Relaxed structures from a DFT study of Ta on As's site in As2Te3 (C2/m)

They can include metastable forms and reference structures, such as a clean host or a free molecule. Learned potentials proposed many of the starting structures, and made any amorphous part.

A periodic cell (As19TaTe30, charge +2), relaxed in r2SCAN+rVV10:
50
Lattice="-0.8559 0 9.9521 7.3066 -10.0542 0.0239 7.3066 10.0542 0.0239" pbc="T T T"
Te 5.315 -2.022 0.29
Te 5.322 2.025 0.288
Te 5.453 -6.042 0.384
Te 12.749 0.005 0.361
Te 5.463 6.052 0.378
As 2.804 2.159 1.345
As 2.794 -2.153 1.351
As 10.187 0.001 1.434
As 10.186 -3.938 1.473
As 10.176 3.941 1.476
Te 7.576 0 2.679
Te 7.58 -4 2.77
Te 7.571 4.003 2.776
Te 7.597 -8.167 3.097
Te 7.595 8.173 3.102
Te 3.72 -4.052 3.309
Te 3.777 0.001 3.348
Te 3.726 4.057 3.312
Te 11.006 -1.995 3.414
Te 11 2.002 3.413
As 8.524 -1.968 4.241
As 8.52 1.967 4.242
As 8.602 -5.972 4.326
As 8.599 5.972 4.33
Ta 1.616 0.004 4.689
As 5.101 -1.977 5.638
As 5.098 1.979 5.633
As 5.245 -6.045 5.676
As 12.496 0.009 5.728
As 5.247 6.056 5.67
Te 2.518 -1.961 6.476
Te 2.519 1.966 6.477
Te 10.093 -3.981 6.594
Te 10.086 3.987 6.59
Te 10.06 0.004 6.693
Te 6.214 -3.954 7.102
Te 6.147 0.001 7.1
Te 6.216 3.957 7.089
Te 6.278 -8.055 7.169
Te 6.282 8.071 7.163
As 3.607 -4.202 8.583
As 10.915 -1.945 8.604
As 10.909 1.953 8.607
As 3.617 4.209 8.58
As 3.479 0 8.69
Te 8.388 -5.945 9.649
Te 8.377 -1.979 9.626
Te 8.371 1.981 9.628
Te 0.978 0.004 9.659
Te 8.382 5.95 9.65

A periodic cell (As19TaTe30), relaxed in r2SCAN+rVV10:
50
Lattice="-0.8559 0 9.9521 7.3066 -10.0542 0.0239 7.3066 10.0542 0.0239" pbc="T T T"
Te 5.457 -5.995 0.356
Te 5.352 -1.955 0.398
Te 12.802 0.01 0.371
Te 5.355 1.958 0.398
Te 5.465 6.001 0.359
As 10.167 -4.098 1.334
As 10.158 4.104 1.334
As 10.348 0.002 1.498
As 2.786 -1.957 1.568
As 2.791 1.962 1.564
Te 7.562 -3.945 2.672
Te 7.591 0.005 2.668
Te 7.558 3.95 2.683
Te 7.561 -8.191 3.081
Te 7.555 8.196 3.079
Te 3.646 -4.043 3.4
Te 11.04 -2.033 3.4
Te 11.04 2.039 3.396
Te 3.654 4.046 3.398
Te 3.463 0.002 3.496
As 8.54 -1.968 4.189
As 8.543 1.972 4.194
As 8.501 -5.84 4.267
As 8.496 5.849 4.274
Ta 1.061 0.002 4.947
As 12.139 0.009 5.345
As 5.435 -5.917 5.706
As 5.216 -1.967 5.704
As 5.219 1.963 5.706
As 5.442 5.921 5.707
Te 10.28 -3.996 6.541
Te 2.624 -1.953 6.509
Te 2.627 1.956 6.511
Te 10.271 4.001 6.539
Te 9.908 0.002 6.735
Te 6.506 -8.412 6.763
Te 6.517 8.431 6.763
Te 6.282 -3.897 7.202
Te 6.162 -0.003 7.202
Te 6.287 3.898 7.199
As 10.934 -1.963 8.558
As 10.924 1.974 8.553
As 3.657 -4.056 8.651
As 3.491 0.001 8.681
As 3.664 4.065 8.651
Te 8.375 -6.025 9.622
Te 8.477 -1.993 9.594
Te 8.468 1.994 9.595
Te 8.368 6.029 9.622
Te 0.972 0.002 9.715

A periodic cell (As19TaTe30, atomic moments summing to 1.2 μB), relaxed in r2SCAN+rVV10:
50
Lattice="-0.8559 0 9.9521 7.3066 -10.0542 0.0239 7.3066 10.0542 0.0239" pbc="T T T"
Te 5.484 -5.963 0.35
Te 12.831 0.005 0.34
Te 5.314 -1.942 0.42
Te 5.316 1.949 0.418
Te 5.486 5.968 0.356
As 10.202 -4.07 1.335
As 10.199 4.073 1.334
As 10.387 -0.001 1.494
As 2.739 -1.951 1.603
As 2.742 1.963 1.598
Te 7.608 -3.919 2.764
Te 7.676 0.002 2.762
Te 7.615 3.923 2.774
Te 7.511 -8.096 3.056
Te 7.508 8.104 3.062
Te 3.688 -4.016 3.392
Te 11.161 -2.011 3.397
Te 11.165 2.01 3.399
Te 3.687 4.022 3.392
Te 3.299 0.007 3.553
As 8.537 -5.891 4.301
As 8.679 -1.965 4.269
As 8.685 1.967 4.274
As 8.541 5.901 4.309
Ta 0.845 0.007 5.01
As 12.498 0.004 5.286
As 5.316 -5.933 5.618
As 5.033 -1.95 5.587
As 5.037 1.952 5.594
As 5.332 5.94 5.631
Te 2.487 -1.939 6.521
Te 2.489 1.946 6.524
Te 10.2 -3.999 6.56
Te 10.187 4.001 6.559
Te 9.95 -0.001 6.744
Te 6.44 -8.251 6.851
Te 6.448 8.264 6.86
Te 6.193 -3.867 7.087
Te 6.107 -0.001 7.052
Te 6.202 3.867 7.095
As 10.922 -1.92 8.507
As 10.914 1.928 8.502
As 3.631 -4.03 8.682
As 3.48 0.004 8.72
As 3.632 4.038 8.682
Te 8.498 -1.981 9.609
Te 8.494 1.982 9.611
Te 8.363 -5.984 9.662
Te 0.961 0.002 9.73
Te 8.362 5.985 9.664

A periodic cell (As19TaTe30, charge -2), relaxed in r2SCAN+rVV10:
50
Lattice="-0.8559 0 9.9521 7.3066 -10.0542 0.0239 7.3066 10.0542 0.0239" pbc="T T T"
Te 12.755 0.001 0.309
Te 5.464 -5.958 0.399
Te 5.342 -1.938 0.431
Te 5.34 1.941 0.423
Te 5.458 5.962 0.397
As 10.185 -4.025 1.364
As 10.19 4.029 1.365
As 10.362 0.005 1.523
As 2.754 -1.971 1.621
As 2.748 1.968 1.624
Te 7.53 -3.887 2.759
Te 7.618 0.005 2.808
Te 7.535 3.896 2.764
Te 7.539 -8.138 3.049
Te 7.543 8.135 3.042
Te 3.629 -4.033 3.446
Te 11.124 -2.036 3.363
Te 11.127 2.04 3.368
Te 3.626 4.033 3.445
Te 3.347 -0.001 3.529
As 8.465 -5.85 4.276
As 8.66 -1.982 4.268
As 8.663 1.989 4.27
As 8.465 5.863 4.282
Ta 0.891 0 5.031
As 12.863 -0.002 5.091
As 5.407 -5.913 5.738
As 5.034 -1.955 5.665
As 5.033 1.95 5.662
As 5.392 5.91 5.734
Te 10.203 -4.007 6.529
Te 10.214 4.011 6.529
Te 2.494 -1.925 6.56
Te 2.495 1.93 6.566
Te 9.793 0.001 6.792
Te 6.459 -8.381 6.885
Te 6.465 8.39 6.891
Te 6.073 0 7.104
Te 6.21 -3.856 7.166
Te 6.204 3.859 7.16
As 10.794 -1.869 8.419
As 10.792 1.875 8.417
As 3.45 0.001 8.694
As 3.628 -4.019 8.76
As 3.624 4.023 8.76
Te 8.435 -2.007 9.636
Te 8.431 2.014 9.634
Te 8.352 -6.003 9.673
Te 8.351 6.006 9.676
Te 0.94 -0.002 9.775

A periodic cell (As19TaTe30, charge -1, atomic moments summing to 0.6 μB), relaxed in r2SCAN+rVV10:
50
Lattice="-0.8559 0 9.9521 7.3066 -10.0542 0.0239 7.3066 10.0542 0.0239" pbc="T T T"
Te 12.769 0.002 0.33
Te 5.478 -5.958 0.397
Te 5.328 -1.931 0.417
Te 5.325 1.938 0.413
Te 5.476 5.961 0.397
As 10.212 -4.009 1.375
As 10.215 4.014 1.376
As 10.356 0.001 1.512
As 2.762 -1.974 1.604
As 2.76 1.975 1.602
Te 7.557 -3.91 2.79
Te 7.63 0.003 2.814
Te 7.563 3.92 2.793
Te 7.543 -8.068 3.052
Te 7.544 8.066 3.059
Te 3.684 -4.025 3.433
Te 11.134 -2.035 3.368
Te 11.133 2.036 3.37
Te 3.679 4.028 3.433
Te 3.331 0.002 3.538
As 8.518 -5.87 4.316
As 8.676 -1.978 4.289
As 8.675 1.983 4.289
As 8.524 5.875 4.324
Ta 0.9 0.004 5.044
As 12.876 0 5.115
As 5.001 -1.949 5.607
As 5.001 1.95 5.612
As 5.332 -5.925 5.668
As 5.329 5.928 5.67
Te 10.179 -3.994 6.571
Te 2.469 -1.933 6.56
Te 2.47 1.936 6.565
Te 10.183 3.998 6.572
Te 9.783 0 6.811
Te 6.423 -8.307 6.881
Te 6.424 8.31 6.882
Te 6.188 -3.861 7.108
Te 6.033 -0.001 7.091
Te 6.188 3.866 7.109
As 10.81 -1.859 8.434
As 10.81 1.862 8.432
As 3.622 -4.038 8.75
As 3.447 0.002 8.708
As 3.62 4.041 8.749
Te 8.439 -2.008 9.649
Te 8.363 -6.001 9.682
Te 8.442 2.014 9.651
Te 8.363 6.001 9.682
Te 0.931 -0.001 9.779

A periodic cell (As19TaTe30, charge +1, atomic moments summing to 0.6 μB), relaxed in r2SCAN+rVV10:
50
Lattice="-0.8559 0 9.9521 7.3066 -10.0542 0.0239 7.3066 10.0542 0.0239" pbc="T T T"
Te 5.476 -5.987 0.363
Te 5.332 -1.955 0.382
Te 12.835 0.002 0.382
Te 5.34 1.961 0.384
Te 5.48 5.992 0.371
As 10.176 -4.067 1.349
As 10.17 4.072 1.347
As 2.79 -1.987 1.531
As 10.365 -0.003 1.497
As 2.795 2.004 1.524
Te 7.565 -3.942 2.696
Te 7.618 0.006 2.686
Te 7.577 3.946 2.723
Te 7.538 -8.138 3.046
Te 7.538 8.146 3.058
Te 3.665 -4.03 3.388
Te 11.056 -2.034 3.427
Te 11.073 2.029 3.425
Te 3.651 4.039 3.389
Te 3.463 0.006 3.481
As 8.555 -1.965 4.223
As 8.575 1.961 4.234
As 8.491 -5.88 4.269
As 8.511 5.888 4.286
Ta 1.117 0.006 4.894
As 12.177 0.008 5.38
As 5.376 -5.963 5.655
As 5.165 -1.978 5.662
As 5.176 1.984 5.671
As 5.412 5.974 5.669
Te 2.579 -1.957 6.501
Te 2.587 1.967 6.502
Te 10.27 -3.985 6.579
Te 10.239 3.987 6.581
Te 9.943 -0.002 6.75
Te 6.437 -8.288 6.794
Te 6.441 8.295 6.808
Te 6.262 -3.898 7.168
Te 6.139 -0.001 7.155
Te 6.281 3.895 7.182
As 3.655 -4.082 8.627
As 10.984 -1.966 8.576
As 10.974 1.971 8.577
As 3.666 4.091 8.627
As 3.477 0.004 8.685
Te 8.391 -6.005 9.637
Te 8.504 -1.98 9.605
Te 8.498 1.979 9.611
Te 8.383 6.008 9.646
Te 0.967 0.002 9.691

A periodic cell (As19TaTe30, charge +2), relaxed in r2SCAN+rVV10:
50
Lattice="-0.8559 0 9.9521 7.3066 -10.0542 0.0239 7.3066 10.0542 0.0239" pbc="T T T"
Te 5.512 1.973 0.236
Te 5.509 -2.014 0.255
Te 5.387 -6.127 0.378
Te 5.394 6.101 0.364
Te 12.674 -0.009 0.49
As 10.12 -3.872 1.348
As 10.116 3.872 1.358
As 3.083 -2.153 1.508
As 10.144 -0.002 1.489
As 3.09 2.109 1.506
Te 7.308 -0.019 2.556
Te 7.405 -4.097 2.679
Te 7.391 4.062 2.66
Te 7.616 -8.041 2.849
Te 7.596 8.012 2.836
Te 3.722 -4.062 3.437
Te 3.782 -0.031 3.433
Te 10.773 -2.016 3.48
Te 10.759 1.993 3.479
Te 3.752 4.017 3.465
As 8.23 -2.02 4.128
As 8.217 1.989 4.121
As 1.299 -0.02 4.302
As 8.518 6.033 4.332
As 8.542 -6.07 4.359
As 5.063 2.171 5.499
As 5.117 -2.168 5.569
As 5.373 -6.127 5.777
As 12.726 -0.003 5.813
As 5.338 6.12 5.755
Te 10.145 -3.967 6.638
Te 10.228 -0.01 6.589
Te 10.174 3.946 6.632
Te 2.716 -2.009 6.674
Te 2.701 1.967 6.665
Te 6.299 -4.046 7.128
Te 6.007 -0.016 7.053
Te 6.274 4.022 7.066
Te 6.346 8.064 7.336
Te 6.354 -8.082 7.355
As 3.586 -4.259 8.546
Ta 3.594 -0.021 8.517
As 3.585 4.235 8.539
As 10.95 -1.902 8.592
As 10.949 1.891 8.601
Te 8.387 -1.968 9.585
Te 8.389 1.946 9.585
Te 8.426 -6.018 9.688
Te 1.243 -0.01 9.691
Te 8.421 5.982 9.667

A periodic cell (As19TaTe30), relaxed in r2SCAN+rVV10:
50
Lattice="-0.8559 0 9.9521 7.3066 -10.0542 0.0239 7.3066 10.0542 0.0239" pbc="T T T"
Te 5.483 1.842 0.159
Te 5.483 -2.08 0.298
Te 5.346 6.072 0.337
Te 5.326 -6.156 0.457
Te 12.621 -0.016 0.461
As 10.08 -3.974 1.329
As 2.968 -2.093 1.368
As 3.098 1.864 1.433
As 10.105 0.017 1.497
As 10.094 4.003 1.483
Te 7.338 4.039 2.617
Te 7.341 -0.041 2.691
Te 7.529 8.046 2.748
Te 7.593 -8.081 2.795
Te 7.421 -4.118 2.77
Te 3.627 -4.096 3.354
Te 10.832 -2.007 3.425
Te 3.777 -0.116 3.398
Te 3.806 4.061 3.392
Te 10.791 2.018 3.458
As 8.269 2.024 4.14
As 8.343 -2.055 4.219
As 1.296 -0.053 4.245
As 8.441 6.03 4.213
As 8.601 -6.114 4.285
As 5.156 2.449 5.417
As 5.201 6.225 5.69
As 12.635 0.02 5.794
As 5.464 -6.073 5.865
As 5.212 -1.866 6.395
Te 2.552 -2.039 6.609
Te 10.127 0.007 6.58
Te 2.847 1.906 6.592
Te 10.222 3.964 6.598
Te 10.037 -3.999 6.654
Te 6.276 4.194 7.038
Te 6.352 0.559 7.079
Te 6.339 -8.139 7.327
Te 6.241 8.088 7.298
Te 6.361 -4.236 7.524
Ta 3.942 -0.26 8.201
As 3.579 4.126 8.531
As 3.642 -4.31 8.649
As 10.859 -1.938 8.585
As 10.807 1.899 8.584
Te 1.452 -0.029 9.544
Te 8.337 -2 9.613
Te 8.298 1.956 9.584
Te 8.359 5.947 9.616
Te 8.422 -6.121 9.671

A periodic cell (As19TaTe30, atomic moments summing to 1.2 μB), relaxed in r2SCAN+rVV10:
50
Lattice="-0.8559 0 9.9521 7.3066 -10.0542 0.0239 7.3066 10.0542 0.0239" pbc="T T T"
Te 5.463 1.855 0.213
Te 5.466 -2.063 0.309
Te 5.373 6.051 0.328
Te 5.331 -6.129 0.438
Te 12.642 0.003 0.454
As 10.104 -3.985 1.31
As 2.905 -2.084 1.387
As 10.129 0.013 1.49
As 3.05 1.879 1.47
As 10.097 4.01 1.482
Te 7.34 4.045 2.608
Te 7.445 -4.129 2.745
Te 7.339 -0.055 2.658
Te 7.592 -8.051 2.815
Te 7.483 8.074 2.762
Te 3.604 -4.106 3.357
Te 10.84 -2.015 3.428
Te 3.747 -0.11 3.397
Te 3.834 4.022 3.426
Te 10.773 2.015 3.46
As 8.235 2.012 4.123
As 8.342 -2.057 4.184
As 1.26 -0.039 4.247
As 8.416 6.023 4.196
As 8.619 -6.093 4.304
As 5.242 2.353 5.396
As 5.241 6.168 5.707
As 12.661 0.041 5.801
As 5.445 -6.032 5.864
As 5.154 -1.865 6.235
Te 10.155 0.005 6.578
Te 2.906 1.883 6.588
Te 10.223 3.976 6.594
Te 10.083 -4.007 6.651
Te 2.541 -2.067 6.653
Te 6.311 4.132 7.048
Te 6.391 0.416 7.17
Te 6.348 -8.089 7.344
Te 6.263 8.084 7.297
Te 6.31 -4.079 7.47
Ta 3.894 -0.231 8.253
As 3.61 4.082 8.527
As 10.884 -1.946 8.587
As 10.805 1.917 8.569
As 3.615 -4.263 8.661
Te 8.429 -6.107 9.64
Te 8.35 -2.019 9.622
Te 1.403 -0.009 9.567
Te 8.293 1.945 9.566
Te 8.346 5.972 9.629

A periodic cell (As19TaTe30, charge -2), relaxed in r2SCAN+rVV10:
50
Lattice="-0.8559 0 9.9521 7.3066 -10.0542 0.0239 7.3066 10.0542 0.0239" pbc="T T T"
Te 5.458 1.869 0.149
Te 5.517 -2.026 0.264
Te 5.32 6.04 0.342
Te 5.427 -6.117 0.409
Te 12.624 -0.077 0.449
As 3.002 1.856 1.33
As 10.108 -4.08 1.404
As 3.017 -2.062 1.396
As 10.098 -0.001 1.429
As 10.196 4.078 1.482
Te 7.443 4.085 2.64
Te 7.391 -4.105 2.703
Te 7.363 0.023 2.675
Te 7.564 -8.119 2.798
Te 7.545 8.024 2.79
Te 3.736 4.03 3.329
Te 10.76 -2.009 3.441
Te 3.795 -0.028 3.379
Te 3.715 -4.042 3.456
Te 10.881 2.01 3.471
As 8.343 2.059 4.13
As 8.554 -6.108 4.238
As 8.273 -2.042 4.199
As 1.326 -0.073 4.258
As 8.55 6.077 4.291
As 5.404 2.388 5.59
As 4.994 6.16 5.606
As 12.527 0.024 5.74
As 5.51 -6.146 5.837
As 4.962 -1.432 6.252
Te 10.063 0.025 6.607
Te 2.927 1.915 6.56
Te 10.26 3.955 6.629
Te 9.867 -4.028 6.66
Te 2.309 -2.114 6.799
Te 6.233 4.324 7.102
Te 6.339 -4.128 7.201
Te 6.523 0.565 7.177
Te 6.104 8.028 7.155
Te 6.335 -8.237 7.323
Ta 3.93 -0.238 8.154
As 3.527 4.084 8.539
As 3.787 -4.233 8.561
As 10.795 -1.977 8.575
As 10.851 1.944 8.595
Te 1.376 -0.099 9.525
Te 8.349 -6.111 9.63
Te 8.287 -1.997 9.636
Te 8.478 5.98 9.638
Te 8.358 2.073 9.651

A periodic cell (As19TaTe30, charge -2, atomic moments summing to 1.2 μB), relaxed in r2SCAN+rVV10:
50
Lattice="-0.8559 0 9.9521 7.3066 -10.0542 0.0239 7.3066 10.0542 0.0239" pbc="T T T"
Te 5.486 1.85 0.164
Te 5.475 -2.04 0.296
Te 5.331 6.073 0.335
Te 5.365 -6.134 0.434
Te 12.608 -0.027 0.443
As 10.077 -4.041 1.317
As 2.948 -2.078 1.374
As 3.065 1.855 1.423
As 10.077 0.012 1.46
As 10.129 4.025 1.485
Te 7.377 4.102 2.609
Te 7.403 -4.112 2.742
Te 7.345 -0.01 2.724
Te 7.593 -8.076 2.759
Te 7.527 8.059 2.791
Te 3.76 4.079 3.345
Te 3.664 -4.065 3.386
Te 10.804 -2.004 3.394
Te 3.766 -0.092 3.395
Te 10.797 2.03 3.456
As 8.262 2.069 4.126
As 8.573 -6.107 4.232
As 8.327 -2.068 4.206
As 8.479 6.04 4.224
As 1.292 -0.047 4.26
As 5.304 2.383 5.452
As 5.136 6.205 5.666
As 12.574 0.026 5.779
As 5.447 -6.052 5.858
As 5.112 -1.739 6.347
Te 9.991 -4.01 6.644
Te 2.467 -2.044 6.62
Te 10.078 0.029 6.575
Te 2.931 1.902 6.581
Te 10.217 3.991 6.612
Te 6.292 4.233 7.032
Te 6.462 0.61 7.117
Te 6.328 -8.142 7.296
Te 6.182 8.075 7.264
Te 6.348 -4.145 7.427
Ta 3.953 -0.236 8.176
As 10.792 -1.962 8.565
As 10.806 1.929 8.584
As 3.614 4.051 8.563
As 3.693 -4.253 8.67
Te 1.448 -0.037 9.532
Te 8.417 -6.158 9.613
Te 8.275 -1.986 9.62
Te 8.312 2.037 9.604
Te 8.389 5.989 9.623

A periodic cell (As19TaTe30, charge -4), relaxed in r2SCAN+rVV10:
50
Lattice="-0.8559 0 9.9521 7.3066 -10.0542 0.0239 7.3066 10.0542 0.0239" pbc="T T T"
Te 5.448 -1.89 0.135
Te 5.448 1.893 0.132
Te 5.378 -5.979 0.35
Te 5.38 5.982 0.348
Te 12.655 -0.002 0.433
As 2.95 -1.954 1.276
As 2.949 1.958 1.272
As 10.088 -0.001 1.37
As 10.209 -4.104 1.482
As 10.207 4.109 1.485
Te 7.497 -8.01 2.734
Te 7.394 -4.068 2.721
Te 7.395 4.062 2.726
Te 7.496 8.003 2.734
Te 7.389 -0.004 2.769
Te 3.716 -0.001 3.274
Te 3.711 -3.984 3.43
Te 3.712 3.981 3.427
Te 10.874 -2.031 3.454
Te 10.874 2.029 3.454
As 8.505 -6.081 4.22
As 8.383 -2.045 4.207
As 1.274 0.002 4.172
As 8.384 2.047 4.207
As 8.506 6.083 4.223
As 5.19 -5.972 5.73
As 5.186 5.969 5.723
As 12.773 0.004 5.843
As 5.172 -1.388 6.121
As 5.17 1.388 6.12
Te 2.487 -1.993 6.542
Te 10.248 0.001 6.547
Te 2.483 1.981 6.536
Te 10.011 -4.022 6.681
Te 10.013 4.02 6.682
Te 6.188 -4.027 7.156
Te 6.19 4.029 7.152
Te 6.225 -7.955 7.3
Te 6.222 7.959 7.29
Te 7 0.002 7.595
Ta 3.983 0 7.964
As 3.583 -4.065 8.503
As 3.587 4.067 8.506
As 10.875 -2.003 8.586
As 10.877 2.007 8.593
Te 1.446 -0.003 9.411
Te 8.336 -6.021 9.607
Te 8.334 6.015 9.608
Te 8.347 -2.085 9.68
Te 8.348 2.083 9.683

A periodic cell (As19TaTe30, charge -3, atomic moments summing to 0.6 μB), relaxed in r2SCAN+rVV10:
50
Lattice="-0.8559 0 9.9521 7.3066 -10.0542 0.0239 7.3066 10.0542 0.0239" pbc="T T T"
Te 5.462 -1.902 0.143
Te 5.462 1.897 0.132
Te 5.403 6.007 0.346
Te 5.404 -5.995 0.351
Te 12.662 -0.003 0.42
As 2.95 -1.97 1.262
As 2.954 1.969 1.263
As 10.112 0 1.381
As 10.226 -4.078 1.484
As 10.227 4.083 1.49
Te 7.526 -8.036 2.744
Te 7.418 -4.051 2.687
Te 7.414 -0.001 2.743
Te 7.42 4.054 2.685
Te 7.524 8.031 2.754
Te 3.74 -0.002 3.268
Te 3.713 -3.987 3.416
Te 3.714 3.989 3.41
Te 10.891 -2.012 3.461
Te 10.894 2.016 3.462
As 8.51 -6.067 4.215
As 8.394 -2.043 4.209
As 1.319 -0.002 4.194
As 8.396 2.047 4.204
As 8.512 6.065 4.226
As 5.183 -5.98 5.732
As 5.18 5.981 5.725
As 12.735 0.005 5.824
As 5.08 -1.411 6.096
As 5.081 1.386 6.077
Te 2.451 -2.023 6.58
Te 10.229 0.005 6.572
Te 2.464 2.019 6.591
Te 10.008 -4.021 6.674
Te 10.01 4.022 6.682
Te 6.182 -4.002 7.128
Te 6.179 3.998 7.111
Te 6.208 -7.987 7.293
Te 6.196 7.991 7.292
Te 6.949 0.008 7.568
Ta 3.948 -0.011 7.972
As 3.624 -4.092 8.536
As 3.631 4.091 8.534
As 10.852 -1.995 8.573
As 10.856 2 8.588
Te 1.404 -0.004 9.434
Te 8.367 -6.007 9.635
Te 8.363 6.001 9.635
Te 8.33 -2.081 9.696
Te 8.34 2.087 9.697

A periodic cell (As19TaTe30, charge -1, atomic moments summing to 0.6 μB), relaxed in r2SCAN+rVV10:
50
Lattice="-0.8559 0 9.9521 7.3066 -10.0542 0.0239 7.3066 10.0542 0.0239" pbc="T T T"
Te 5.473 1.859 0.157
Te 5.472 -2.042 0.298
Te 5.345 6.066 0.337
Te 5.353 -6.121 0.428
Te 12.628 -0.027 0.452
As 10.095 -4.025 1.359
As 2.949 -2.07 1.392
As 3.062 1.869 1.411
As 10.105 0.016 1.463
As 10.127 4.043 1.483
Te 7.37 4.076 2.61
Te 7.398 -4.099 2.713
Te 7.333 -0.003 2.661
Te 7.581 -8.07 2.759
Te 7.518 8.069 2.794
Te 3.658 -4.084 3.381
Te 10.789 -1.999 3.436
Te 3.765 -0.089 3.39
Te 3.766 4.077 3.356
Te 10.815 2.025 3.451
As 8.281 2.05 4.116
As 8.577 -6.093 4.243
As 8.291 -2.033 4.182
As 8.476 6.032 4.23
As 1.29 -0.025 4.255
As 5.28 2.397 5.446
As 5.135 6.203 5.655
As 12.607 0.033 5.783
As 5.465 -6.065 5.861
As 5.136 -1.78 6.349
Te 2.491 -2.023 6.601
Te 10.11 0.021 6.583
Te 2.91 1.904 6.578
Te 10.226 3.975 6.61
Te 9.995 -4.002 6.654
Te 6.272 4.228 7.042
Te 6.419 0.594 7.093
Te 6.343 -8.143 7.322
Te 6.2 8.069 7.252
Te 6.335 -4.174 7.46
Ta 3.945 -0.246 8.201
As 3.577 4.098 8.52
As 3.659 -4.264 8.638
As 10.832 -1.957 8.59
As 10.81 1.918 8.575
Te 1.442 -0.04 9.535
Te 8.398 -6.125 9.637
Te 8.318 -2.003 9.629
Te 8.309 1.992 9.583
Te 8.371 5.98 9.638

A periodic cell (As19TaTe30, charge +1, atomic moments summing to 0.6 μB), relaxed in r2SCAN+rVV10:
50
Lattice="-0.8559 0 9.9521 7.3066 -10.0542 0.0239 7.3066 10.0542 0.0239" pbc="T T T"
Te 5.474 1.87 0.184
Te 5.497 -2.085 0.28
Te 5.365 6.057 0.331
Te 5.342 -6.142 0.438
Te 12.645 0.01 0.458
As 10.072 -3.905 1.276
As 2.954 -2.129 1.345
As 3.075 1.878 1.447
As 10.121 0.024 1.495
As 10.108 3.986 1.474
Te 7.364 -0.052 2.648
Te 7.352 4.02 2.605
Te 7.457 -4.133 2.793
Te 7.533 8.044 2.757
Te 7.622 -8.07 2.868
Te 3.614 -4.092 3.333
Te 10.862 -2.001 3.426
Te 3.806 -0.113 3.357
Te 10.784 2.011 3.459
Te 3.876 4.037 3.45
As 8.252 2.003 4.143
As 8.369 -2.044 4.205
As 8.432 6.021 4.22
As 1.333 -0.07 4.27
As 8.63 -6.11 4.366
As 5.02 2.421 5.299
As 5.221 6.203 5.714
As 12.703 0.025 5.809
As 5.438 -6.047 5.854
As 5.151 -1.878 6.247
Te 10.198 0.005 6.586
Te 2.772 1.899 6.593
Te 10.213 3.965 6.604
Te 10.053 -3.979 6.656
Te 2.517 -2.059 6.653
Te 6.23 4.098 6.981
Te 6.336 0.368 7.195
Te 6.273 8.084 7.343
Te 6.342 -8.086 7.351
Te 6.316 -4.104 7.457
Ta 3.883 -0.235 8.245
As 3.565 4.141 8.532
As 3.624 -4.309 8.636
As 10.906 -1.916 8.596
As 10.837 1.906 8.586
Te 8.339 -1.973 9.602
Te 1.389 0 9.569
Te 8.31 1.941 9.586
Te 8.352 5.939 9.614
Te 8.404 -6.072 9.676

A periodic cell (As19TaTe30, charge -2), relaxed in r2SCAN+rVV10:
50
Lattice="-0.8559 0 9.9521 7.3066 -10.0542 0.0239 7.3066 10.0542 0.0239" pbc="T T T"
Te 5.475 1.852 0.101
Te 5.308 6.06 0.237
Te 5.485 -2.043 0.272
Te 5.438 -6.161 0.448
Te 12.659 -0.06 0.412
As 10.036 -3.973 1.218
As 2.951 -2.138 1.354
As 3.115 1.868 1.489
As 10.216 0.162 1.639
As 10.251 3.899 1.615
Te 7.358 4.118 2.499
Te 7.348 0.047 2.746
Te 7.713 -8.059 2.83
Te 7.482 -4.096 2.83
Te 7.6 8.083 2.848
Te 3.931 4.046 3.329
Te 3.733 -4.127 3.414
Te 10.883 -1.988 3.423
Te 3.909 -0.069 3.406
Te 10.889 2.01 3.475
As 8.413 -2.017 4.244
As 8.508 5.998 4.193
As 8.727 -6.108 4.308
As 1.447 -0.026 4.349
As 7.724 2.192 4.266
As 5.339 2.305 5.237
As 5.126 6.172 5.628
As 12.538 -0.01 5.746
As 5.47 -6.052 5.878
As 5.044 -1.828 6.393
Te 2.376 -2.022 6.529
Te 9.966 -4.029 6.581
Te 10.037 0.053 6.605
Te 10.228 3.965 6.641
Te 2.714 1.813 6.692
Te 6.253 4.137 6.943
Te 6.338 0.5 7.061
Te 6.291 -8.19 7.28
Te 6.137 8.055 7.269
Te 6.408 -4.178 7.47
Ta 3.796 -0.221 8.15
As 3.549 4.007 8.489
As 10.765 -1.935 8.565
As 10.825 1.918 8.567
As 3.723 -4.316 8.713
Te 8.259 -2 9.629
Te 1.382 -0.082 9.64
Te 8.35 2.004 9.647
Te 8.43 5.968 9.65
Te 8.389 -6.153 9.661

A periodic cell (As19TaTe30, charge +2), relaxed in HSE06:
50
Lattice="-0.8559 0 9.9521 7.3066 -10.0542 0.0239 7.3066 10.0542 0.0239" pbc="T T T"
Te 5.51 -2.004 0.243
Te 5.515 1.967 0.23
Te 5.374 6.096 0.35
Te 5.367 -6.12 0.364
Te 12.659 -0.009 0.47
As 10.14 -3.866 1.351
As 10.134 3.865 1.364
As 3.106 -2.17 1.496
As 10.156 0.001 1.49
As 3.117 2.121 1.497
Te 7.336 -0.017 2.54
Te 7.434 -4.105 2.677
Te 7.412 4.064 2.66
Te 7.618 8.02 2.845
Te 7.642 -8.051 2.852
Te 3.7 -4.054 3.426
Te 3.788 -0.03 3.42
Te 10.777 -2.008 3.471
Te 10.763 1.984 3.472
Te 3.734 4.004 3.465
As 8.253 -2.015 4.097
As 8.239 1.985 4.094
As 8.54 -6.064 4.332
As 1.336 -0.022 4.298
As 8.517 6.022 4.305
As 5.042 2.153 5.51
As 5.102 -2.147 5.59
As 5.352 -6.123 5.789
As 12.728 -0.004 5.846
As 5.315 6.119 5.765
Te 10.239 -0.009 6.601
Te 10.172 3.951 6.644
Te 10.144 -3.972 6.653
Te 2.706 -2.01 6.678
Te 2.686 1.969 6.67
Te 6.27 -4.041 7.126
Te 5.966 -0.013 7.051
Te 6.242 4.018 7.056
Te 6.322 8.051 7.336
Te 6.332 -8.072 7.352
Ta 3.565 -0.018 8.527
As 3.58 4.24 8.543
As 3.581 -4.261 8.551
As 10.937 -1.901 8.597
As 10.938 1.893 8.605
Te 8.402 -1.977 9.608
Te 8.404 1.952 9.607
Te 8.457 -6.018 9.708
Te 1.235 -0.005 9.698
Te 8.446 5.978 9.686
